Relaxed structures: TaRuCo2

In TaRuCo2, one Ru atom in 8 was replaced by Ni or Pd. All runs used one cell of 32 atoms, in which the atoms and the lattice relaxed.

Ni substituting for Ru in TaRuCo2 (P4/mmm), 1 in 8, relaxed in PBEsol (VASP):
{"group": "I4/mmm", "cell": {"a": 7.378, "c": 14.603}, "sites": [["Co", "16n", 0, 0.2471, 0.3758], ["Co", "16n", 0, 0.2503, 0.1243], ["Ni", "2b", 0, 0, 0.5], ["Ru", "2a", 0, 0, 0], ["Ru", "4c", 0, 0.5, 0], ["Ru", "4d", 0, 0.5, 0.25], ["Ru", "4e", 0, 0, 0.2502], ["Ta", "8f", 0.25, 0.25, 0.25], ["Ta", "8h", 0.2482, 0.2482, 0.5]]}

Pd substituting for Ru in TaRuCo2 (P4/mmm), 1 in 8, relaxed in PBEsol (VASP):
{"group": "I4/mmm", "cell": {"a": 7.411, "c": 14.62}, "sites": [["Co", "16n", 0, 0.2498, 0.3749], ["Co", "16n", 0, 0.2514, 0.1255], ["Pd", "2a", 0, 0, 0], ["Ru", "2b", 0, 0, 0.5], ["Ru", "4c", 0, 0.5, 0], ["Ru", "4d", 0, 0.5, 0.25], ["Ru", "4e", 0, 0, 0.2489], ["Ta", "8f", 0.25, 0.25, 0.25], ["Ta", "8h", 0.2468, 0.2468, 0.5]]}
